Relaxed structures: SnGe3Se3Te

Biaxial strain was applied to SnGe3Se3Te in the (001) plane. Positive strain is tensile. Indices refer to the conventional cell of the ordered crystal (Pm). The atoms and the rest of the lattice relaxed, so that the only stress is the imposed one.

SnGe3Se3Te (Pm), relaxed in rVV10:
{"group": "Pm", "cell": {"a": 4.766, "b": 4.06, "c": 11.375, "beta": 90.54}, "sites": [["Ge", "1a", 0.6378, 0, 0.3662], ["Ge", "1a", 0.8513, 0, 0.8948], ["Ge", "1b", 0.1314, 0.5, 0.1207], ["Se", "1a", 0.4875, 0, 0.1456], ["Se", "1b", 0.4991, 0.5, 0.8624], ["Se", "1b", 0.9932, 0.5, 0.3443], ["Sn", "1b", 0.4202, 0.5, 0.6137], ["Te", "1a", 0.9796, 0, 0.6523]]}

SnGe3Se3Te (Pm), -0.8% biaxial strain in the (001) plane, relaxed in r2SCAN+rVV10:
{"group": "Pm", "cell": {"a": 4.689, "b": 3.915, "c": 11.173, "beta": 90.52}, "sites": [["Ge", "1a", 0.629, 0, 0.3673], ["Ge", "1a", 0.8595, 0, 0.8937], ["Ge", "1b", 0.1221, 0.5, 0.1205], ["Se", "1a", 0.4773, 0, 0.1482], ["Se", "1b", 0.5078, 0.5, 0.8614], ["Se", "1b", 0.9823, 0.5, 0.3425], ["Sn", "1b", 0.4337, 0.5, 0.6136], ["Te", "1a", 0.9884, 0, 0.6528]]}

SnGe3Se3Te (Pm), -0.8% biaxial strain in the (001) plane, relaxed in rVV10:
{"group": "Pm", "cell": {"a": 4.728, "b": 4.028, "c": 11.426, "beta": 90.5}, "sites": [["Ge", "1a", 0.6367, 0, 0.366], ["Ge", "1a", 0.8508, 0, 0.8949], ["Ge", "1b", 0.1306, 0.5, 0.121], ["Se", "1a", 0.4911, 0, 0.1455], ["Se", "1b", 0.4947, 0.5, 0.8619], ["Se", "1b", 0.9966, 0.5, 0.3447], ["Sn", "1b", 0.4222, 0.5, 0.6127], ["Te", "1a", 0.9773, 0, 0.6532]]}

SnGe3Se3Te (Pm), -1.6% biaxial strain in the (001) plane, relaxed in r2SCAN+rVV10:
{"group": "Pm", "cell": {"a": 4.651, "b": 3.884, "c": 11.214, "beta": 90.55}, "sites": [["Ge", "1a", 0.6276, 0, 0.3672], ["Ge", "1a", 0.8596, 0, 0.8941], ["Ge", "1b", 0.1203, 0.5, 0.1207], ["Se", "1a", 0.4799, 0, 0.1482], ["Se", "1b", 0.5041, 0.5, 0.8608], ["Se", "1b", 0.9852, 0.5, 0.343], ["Sn", "1b", 0.4365, 0.5, 0.6122], ["Te", "1a", 0.9868, 0, 0.6539]]}

SnGe3Se3Te (Pm), -1.6% biaxial strain in the (001) plane, relaxed in rVV10:
{"group": "Pm", "cell": {"a": 4.69, "b": 3.995, "c": 11.479, "beta": 90.46}, "sites": [["Ge", "1a", 0.6356, 0, 0.3657], ["Ge", "1a", 0.85, 0, 0.8955], ["Ge", "1b", 0.1298, 0.5, 0.1212], ["Se", "1a", 0.4948, 0, 0.1454], ["Se", "1b", 0.4904, 0.5, 0.8613], ["Se", "1b", 0.9998, 0.5, 0.345], ["Sn", "1b", 0.4242, 0.5, 0.6113], ["Te", "1a", 0.9754, 0, 0.6547]]}

SnGe3Se3Te (Pm), -2.4% biaxial strain in the (001) plane, relaxed in r2SCAN+rVV10:
{"group": "Pm", "cell": {"a": 4.613, "b": 3.852, "c": 11.258, "beta": 90.48}, "sites": [["Ge", "1a", 0.6255, 0, 0.3668], ["Ge", "1a", 0.859, 0, 0.8948], ["Ge", "1b", 0.1186, 0.5, 0.1208], ["Se", "1a", 0.4826, 0, 0.1479], ["Se", "1b", 0.5004, 0.5, 0.8602], ["Se", "1b", 0.9875, 0.5, 0.3433], ["Sn", "1b", 0.4401, 0.5, 0.6106], ["Te", "1a", 0.9862, 0, 0.6556]]}

SnGe3Se3Te (Pm), -2.4% biaxial strain in the (001) plane, relaxed in rVV10:
{"group": "Pm", "cell": {"a": 4.652, "b": 3.963, "c": 11.531, "beta": 90.44}, "sites": [["Ge", "1a", 0.6342, 0, 0.3654], ["Ge", "1a", 0.8492, 0, 0.8962], ["Ge", "1b", 0.1288, 0.5, 0.1215], ["Se", "1a", 0.4982, 0, 0.1454], ["Se", "1b", 0.0029, 0.5, 0.3455], ["Se", "1b", 0.4865, 0.5, 0.8604], ["Sn", "1b", 0.4262, 0.5, 0.6089], ["Te", "1a", 0.9739, 0, 0.6566]]}

SnGe3Se3Te (Pm), -2.4% biaxial strain in the (001) plane, other dimensions held, relaxed in r2SCAN+rVV10:
{"group": "Pm", "cell": {"a": 4.613, "b": 3.852, "c": 11.128, "beta": 90.5}, "sites": [["Ge", "1a", 0.6267, 0, 0.3685], ["Ge", "1a", 0.8584, 0, 0.8969], ["Ge", "1b", 0.1193, 0.5, 0.1184], ["Se", "1a", 0.482, 0, 0.1475], ["Se", "1b", 0.5006, 0.5, 0.8612], ["Se", "1b", 0.9874, 0.5, 0.3434], ["Sn", "1b", 0.4394, 0.5, 0.6091], ["Te", "1a", 0.9863, 0, 0.655]]}

SnGe3Se3Te (Pm), -2.4% biaxial strain in the (001) plane, other dimensions held, relaxed in rVV10:
{"group": "Pm", "cell": {"a": 4.652, "b": 3.963, "c": 11.375, "beta": 90.51}, "sites": [["Ge", "1a", 0.6339, 0, 0.3674], ["Ge", "1a", 0.8507, 0, 0.8982], ["Ge", "1b", 0.1274, 0.5, 0.119], ["Se", "1a", 0.4952, 0, 0.1451], ["Se", "1b", 0.001, 0.5, 0.3457], ["Se", "1b", 0.4887, 0.5, 0.8614], ["Sn", "1b", 0.4271, 0.5, 0.6076], ["Te", "1a", 0.9759, 0, 0.6557]]}
